Relaxed structures: SnSe

In SnSe, every Se atom was replaced by O, S or Te. Each began in the structure of SnSe, and the atoms and the lattice relaxed within its symmetry.

SnSe (P63mc), relaxed in LDA (GPAW):
{"group": "P6_3mc", "cell": {"a": 4.001, "c": 15.457}, "sites": [["Se", "2b", "1/3", "2/3", 0.4001], ["Se", "2b", "1/3", "2/3", 0.7282], ["Sn", "2a", 0, 0, 0.492], ["Sn", "2b", "1/3", "2/3", 0.1361]]}

SnSe (P63mc), relaxed in vdW-DF3-opt2 (Quantum ESPRESSO):
{"group": "P6_3mc", "cell": {"a": 4.07, "c": 16.152}, "sites": [["Se", "2b", "1/3", "2/3", 0.4013], ["Se", "2b", "1/3", "2/3", 0.7269], ["Sn", "2a", 0, 0, 0.4901], ["Sn", "2b", "1/3", "2/3", 0.138]]}

SnSe (P63mc), relaxed in r2SCAN+rVV10+SOC (our DFT code):
{"group": "P6_3mc", "cell": {"a": 4.042, "c": 16.238}, "sites": [["Se", "2b", "1/3", "2/3", 0.4061], ["Se", "2b", "1/3", "2/3", 0.7222], ["Sn", "2a", 0, 0, 0.4934], ["Sn", "2b", "1/3", "2/3", 0.1347]]}

SnO (P63mc), unstable to distortion according to a learned potential, relaxed in r2SCAN+rVV10 (our DFT code):
{"group": "P6_3mc", "cell": {"a": 3.628, "c": 11.63}, "sites": [["O", "2b", "1/3", "2/3", 0.3797], ["O", "2b", "1/3", "2/3", 0.7299], ["Sn", "2a", 0, 0, 0.4594], ["Sn", "2b", "1/3", "2/3", 0.1874]]}

SnO (P63mc), unstable to distortion according to a learned potential, relaxed in rVV10 (our DFT code):
{"group": "P6_3mc", "cell": {"a": 3.718, "c": 12.003}, "sites": [["O", "2b", "1/3", "2/3", 0.3802], ["O", "2b", "1/3", "2/3", 0.7304], ["Sn", "2a", 0, 0, 0.4566], ["Sn", "2b", "1/3", "2/3", 0.1891]]}

SnO (P63mc), unstable to distortion according to a learned potential, relaxed in vdW-DF3-opt2 (Quantum ESPRESSO):
{"group": "P6_3mc", "cell": {"a": 3.682, "c": 11.788}, "sites": [["O", "2b", "1/3", "2/3", 0.3804], ["O", "2b", "1/3", "2/3", 0.7308], ["Sn", "2a", 0, 0, 0.4577], ["Sn", "2b", "1/3", "2/3", 0.1875]]}

SnO (P63mc), unstable to distortion according to a learned potential, relaxed in r2SCAN+rVV10+SOC (our DFT code):
{"group": "P6_3mc", "cell": {"a": 3.627, "c": 11.625}, "sites": [["O", "2b", "1/3", "2/3", 0.3797], ["O", "2b", "1/3", "2/3", 0.7299], ["Sn", "2a", 0, 0, 0.4595], ["Sn", "2b", "1/3", "2/3", 0.1873]]}

SnS (P63mc), relaxed in r2SCAN+rVV10 (our DFT code):
{"group": "P6_3mc", "cell": {"a": 3.91, "c": 15.844}, "sites": [["S", "2b", "1/3", "2/3", 0.4064], ["S", "2b", "1/3", "2/3", 0.7217], ["Sn", "2a", 0, 0, 0.4888], ["Sn", "2b", "1/3", "2/3", 0.1394]]}

SnS (P63mc), relaxed in rVV10 (our DFT code):
{"group": "P6_3mc", "cell": {"a": 3.982, "c": 16.106}, "sites": [["S", "2b", "1/3", "2/3", 0.4007], ["S", "2b", "1/3", "2/3", 0.7275], ["Sn", "2a", 0, 0, 0.4833], ["Sn", "2b", "1/3", "2/3", 0.1448]]}

SnS (P63mc), relaxed in vdW-DF3-opt2 (Quantum ESPRESSO):
{"group": "P6_3mc", "cell": {"a": 3.939, "c": 15.815}, "sites": [["S", "2b", "1/3", "2/3", 0.4015], ["S", "2b", "1/3", "2/3", 0.7267], ["Sn", "2a", 0, 0, 0.4856], ["Sn", "2b", "1/3", "2/3", 0.1425]]}

SnS (P63mc), relaxed in r2SCAN+rVV10+SOC (our DFT code):
{"group": "P6_3mc", "cell": {"a": 3.909, "c": 15.833}, "sites": [["S", "2b", "1/3", "2/3", 0.4065], ["S", "2b", "1/3", "2/3", 0.7217], ["Sn", "2a", 0, 0, 0.4889], ["Sn", "2b", "1/3", "2/3", 0.1393]]}

SnTe (P63mc), relaxed in r2SCAN+rVV10 (our DFT code):
{"group": "P6_3mc", "cell": {"a": 4.283, "c": 17.001}, "sites": [["Sn", "2a", 0, 0, 0.0009], ["Sn", "2b", "1/3", "2/3", 0.1272], ["Te", "2b", "1/3", "2/3", 0.4082], ["Te", "2b", "1/3", "2/3", 0.72]]}

SnTe (P63mc), relaxed in rVV10 (our DFT code):
{"group": "P6_3mc", "cell": {"a": 4.374, "c": 17.132}, "sites": [["Sn", "2a", 0, 0, 0.4965], ["Sn", "2b", "1/3", "2/3", 0.1315], ["Te", "2b", "1/3", "2/3", 0.4029], ["Te", "2b", "1/3", "2/3", 0.7255]]}

SnTe (P63mc), relaxed in LDA (GPAW):
{"group": "P6_3mc", "cell": {"a": 4.228, "c": 16.119}, "sites": [["Sn", "2a", 0, 0, 0.4998], ["Sn", "2b", "1/3", "2/3", 0.1281], ["Te", "2b", "1/3", "2/3", 0.4022], ["Te", "2b", "1/3", "2/3", 0.7262]]}

SnTe (P63mc), relaxed in vdW-DF3-opt2 (Quantum ESPRESSO):
{"group": "P6_3mc", "cell": {"a": 4.317, "c": 16.902}, "sites": [["Sn", "2a", 0, 0, 0.4984], ["Sn", "2b", "1/3", "2/3", 0.1296], ["Te", "2b", "1/3", "2/3", 0.4041], ["Te", "2b", "1/3", "2/3", 0.7242]]}

SnTe (P63mc), relaxed in r2SCAN+rVV10+SOC (our DFT code):
{"group": "P6_3mc", "cell": {"a": 4.285, "c": 16.99}, "sites": [["Sn", "2a", 0, 0, 0.0009], ["Sn", "2b", "1/3", "2/3", 0.1271], ["Te", "2b", "1/3", "2/3", 0.4082], ["Te", "2b", "1/3", "2/3", 0.7201]]}

SnS (P63mc), held on the lattice of SnSe, relaxed in r2SCAN+rVV10 (our DFT code):
{"group": "P6_3mc", "cell": {"a": 4.043, "c": 16.249}, "sites": [["S", "2b", "1/3", "2/3", 0.4137], ["S", "2b", "1/3", "2/3", 0.7144], ["Sn", "2a", 0, 0, 0.4904], ["Sn", "2b", "1/3", "2/3", 0.1378]]}

SnS (P63mc), held on the lattice of SnSe, relaxed in rVV10 (our DFT code):
{"group": "P6_3mc", "cell": {"a": 4.131, "c": 16.419}, "sites": [["S", "2b", "1/3", "2/3", 0.407], ["S", "2b", "1/3", "2/3", 0.7211], ["Sn", "2a", 0, 0, 0.4842], ["Sn", "2b", "1/3", "2/3", 0.144]]}

SnS (P63mc), held on the lattice of SnSe, relaxed in vdW-DF3-opt2 (Quantum ESPRESSO):
{"group": "P6_3mc", "cell": {"a": 4.069, "c": 16.154}, "sites": [["S", "2b", "1/3", "2/3", 0.4079], ["S", "2b", "1/3", "2/3", 0.7202], ["Sn", "2a", 0, 0, 0.4868], ["Sn", "2b", "1/3", "2/3", 0.1413]]}

SnS (P63mc), held on the lattice of SnSe, relaxed in r2SCAN+rVV10+SOC (our DFT code):
{"group": "P6_3mc", "cell": {"a": 4.043, "c": 16.237}, "sites": [["S", "2b", "1/3", "2/3", 0.4137], ["S", "2b", "1/3", "2/3", 0.7144], ["Sn", "2a", 0, 0, 0.4905], ["Sn", "2b", "1/3", "2/3", 0.1377]]}
